Relaxed structures: SnSi7C2

Biaxial strain was applied to SnSi7C2 in the (001) plane. Positive strain is tensile. Indices refer to the conventional cell of the ordered crystal (Cm). The atoms and the rest of the lattice relaxed, so that the only stress is the imposed one.

SnSi7C2 (Cm), relaxed in PBEsol (VASP):
{"group": "Cm", "cell": {"a": 11.959, "b": 3.609, "c": 8.895, "beta": 118.65}, "sites": [["C", "2a", 0.0135, 0, 0.7423], ["C", "2a", 0.1907, 0, 0.5343], ["Si", "2a", 0.0292, 0, 0.5352], ["Si", "2a", 0.0778, 0.5, 0.863], ["Si", "2a", 0.0961, 0.5, 0.1416], ["Si", "2a", 0.1945, 0, 0.3227], ["Si", "2a", 0.2919, 0.5, 0.9474], ["Si", "2a", 0.3941, 0, 0.113], ["Si", "2a", 0.4072, 0, 0.38], ["Sn", "2a", 0.3049, 0.5, 0.6706]]}

SnSi7C2 (Cm), -1.6% biaxial strain in the (001) plane, relaxed in r2SCAN (VASP):
{"group": "Cm", "cell": {"a": 11.794, "b": 3.566, "c": 8.912, "beta": 117.78}, "sites": [["C", "2a", 0.3097, 0.5, 0.4669], ["C", "2a", 0.4863, 0.5, 0.2582], ["Si", "2a", 0.0928, 0.5, 0.6214], ["Si", "2a", 0.1061, 0.5, 0.8869], ["Si", "2a", 0.2068, 0, 0.0516], ["Si", "2a", 0.3055, 0.5, 0.6777], ["Si", "2a", 0.4034, 0, 0.8574], ["Si", "2a", 0.4209, 0, 0.1349], ["Si", "2a", 0.4723, 0.5, 0.466], ["Sn", "2a", 0.1961, 0, 0.3289]]}

SnSi7C2 (Cm), -1.6% biaxial strain in the (001) plane, relaxed in PBEsol (VASP):
{"group": "Cm", "cell": {"a": 11.768, "b": 3.552, "c": 8.914, "beta": 117.72}, "sites": [["C", "2a", 0.0138, 0, 0.7424], ["C", "2a", 0.1906, 0, 0.5337], ["Si", "2a", 0.0289, 0, 0.5361], ["Si", "2a", 0.0775, 0.5, 0.8626], ["Si", "2a", 0.0969, 0.5, 0.1406], ["Si", "2a", 0.1941, 0, 0.3228], ["Si", "2a", 0.2927, 0.5, 0.9472], ["Si", "2a", 0.3941, 0, 0.1144], ["Si", "2a", 0.4069, 0, 0.3796], ["Sn", "2a", 0.3045, 0.5, 0.6706]]}

SnSi7C2 (Cm), -0.8% biaxial strain in the (001) plane, relaxed in r2SCAN (VASP):
{"group": "Cm", "cell": {"a": 11.889, "b": 3.595, "c": 8.906, "beta": 118.21}, "sites": [["C", "2a", 0.0135, 0, 0.7417], ["C", "2a", 0.1903, 0, 0.5333], ["Si", "2a", 0.0278, 0, 0.5335], ["Si", "2a", 0.0793, 0.5, 0.8654], ["Si", "2a", 0.0963, 0.5, 0.143], ["Si", "2a", 0.1947, 0, 0.3223], ["Si", "2a", 0.2929, 0.5, 0.9485], ["Si", "2a", 0.3939, 0, 0.1125], ["Si", "2a", 0.4073, 0, 0.3787], ["Sn", "2a", 0.304, 0.5, 0.6711]]}

SnSi7C2 (Cm), -0.8% biaxial strain in the (001) plane, relaxed in PBEsol (VASP):
{"group": "Cm", "cell": {"a": 11.863, "b": 3.581, "c": 8.903, "beta": 118.19}, "sites": [["C", "2a", 0.3094, 0.5, 0.466], ["C", "2a", 0.4864, 0.5, 0.2576], ["Si", "2a", 0.0929, 0.5, 0.6202], ["Si", "2a", 0.1059, 0.5, 0.8864], ["Si", "2a", 0.2077, 0, 0.0527], ["Si", "2a", 0.3057, 0.5, 0.6773], ["Si", "2a", 0.4035, 0, 0.8589], ["Si", "2a", 0.4224, 0, 0.1372], ["Si", "2a", 0.4709, 0.5, 0.4644], ["Sn", "2a", 0.1953, 0, 0.3294]]}

SnSi7C2 (Cm), +0.8% biaxial strain in the (001) plane, relaxed in r2SCAN (VASP):
{"group": "Cm", "cell": {"a": 12.081, "b": 3.653, "c": 8.899, "beta": 119.07}, "sites": [["C", "2a", 0.0133, 0, 0.7414], ["C", "2a", 0.1903, 0, 0.5337], ["Si", "2a", 0.0279, 0, 0.5327], ["Si", "2a", 0.0798, 0.5, 0.8661], ["Si", "2a", 0.0956, 0.5, 0.1439], ["Si", "2a", 0.195, 0, 0.3222], ["Si", "2a", 0.2923, 0.5, 0.9487], ["Si", "2a", 0.3941, 0, 0.1113], ["Si", "2a", 0.4075, 0, 0.379], ["Sn", "2a", 0.3042, 0.5, 0.6711]]}

SnSi7C2 (Cm), +0.8% biaxial strain in the (001) plane, relaxed in PBEsol (VASP):
{"group": "Cm", "cell": {"a": 12.054, "b": 3.638, "c": 8.89, "beta": 119.11}, "sites": [["C", "2a", 0.3093, 0.5, 0.4655], ["C", "2a", 0.4866, 0.5, 0.2578], ["Si", "2a", 0.0927, 0.5, 0.6198], ["Si", "2a", 0.1058, 0.5, 0.8877], ["Si", "2a", 0.2084, 0, 0.0525], ["Si", "2a", 0.3053, 0.5, 0.6773], ["Si", "2a", 0.4043, 0, 0.858], ["Si", "2a", 0.4219, 0, 0.1368], ["Si", "2a", 0.4707, 0.5, 0.4652], ["Sn", "2a", 0.195, 0, 0.3293]]}

SnSi7C2 (Cm), +1.6% biaxial strain in the (001) plane, relaxed in r2SCAN (VASP):
{"group": "Cm", "cell": {"a": 12.177, "b": 3.682, "c": 8.898, "beta": 119.5}, "sites": [["C", "2a", 0.3097, 0.5, 0.4661], ["C", "2a", 0.4868, 0.5, 0.2587], ["Si", "2a", 0.0924, 0.5, 0.6209], ["Si", "2a", 0.1059, 0.5, 0.8893], ["Si", "2a", 0.2079, 0, 0.0512], ["Si", "2a", 0.305, 0.5, 0.6779], ["Si", "2a", 0.4047, 0, 0.8557], ["Si", "2a", 0.4199, 0, 0.1336], ["Si", "2a", 0.4721, 0.5, 0.4677], ["Sn", "2a", 0.1957, 0, 0.3289]]}

SnSi7C2 (Cm), +1.6% biaxial strain in the (001) plane, relaxed in PBEsol (VASP):
{"group": "Cm", "cell": {"a": 12.15, "b": 3.667, "c": 8.885, "beta": 119.56}, "sites": [["C", "2a", 0.3093, 0.5, 0.4653], ["C", "2a", 0.4867, 0.5, 0.258], ["Si", "2a", 0.0925, 0.5, 0.6197], ["Si", "2a", 0.1058, 0.5, 0.8883], ["Si", "2a", 0.2087, 0, 0.0524], ["Si", "2a", 0.3052, 0.5, 0.6774], ["Si", "2a", 0.4047, 0, 0.8575], ["Si", "2a", 0.4217, 0, 0.1366], ["Si", "2a", 0.4706, 0.5, 0.4657], ["Sn", "2a", 0.1948, 0, 0.3292]]}

SnSi7C2 (Cm), +1.6% biaxial strain in the (001) plane, other dimensions held, relaxed in r2SCAN (VASP):
{"group": "Cm", "cell": {"a": 12.177, "b": 3.682, "c": 8.935, "beta": 119.03}, "sites": [["C", "2a", 0.0132, 0, 0.741], ["C", "2a", 0.1901, 0, 0.5336], ["Si", "2a", 0.0276, 0, 0.5321], ["Si", "2a", 0.0804, 0.5, 0.8667], ["Si", "2a", 0.0955, 0.5, 0.1446], ["Si", "2a", 0.1951, 0, 0.3223], ["Si", "2a", 0.2924, 0.5, 0.9491], ["Si", "2a", 0.3941, 0, 0.1108], ["Si", "2a", 0.4077, 0, 0.3789], ["Sn", "2a", 0.304, 0.5, 0.671]]}

SnSi7C2 (Cm), +1.6% biaxial strain in the (001) plane, other dimensions held, relaxed in PBEsol (VASP):
{"group": "Cm", "cell": {"a": 12.15, "b": 3.667, "c": 8.928, "beta": 119.03}, "sites": [["C", "2a", 0.3095, 0.5, 0.4656], ["C", "2a", 0.4867, 0.5, 0.2583], ["Si", "2a", 0.0925, 0.5, 0.6199], ["Si", "2a", 0.1059, 0.5, 0.8883], ["Si", "2a", 0.2084, 0, 0.0521], ["Si", "2a", 0.3051, 0.5, 0.6772], ["Si", "2a", 0.4044, 0, 0.8571], ["Si", "2a", 0.4214, 0, 0.1362], ["Si", "2a", 0.4709, 0.5, 0.4658], ["Sn", "2a", 0.1952, 0, 0.3294]]}
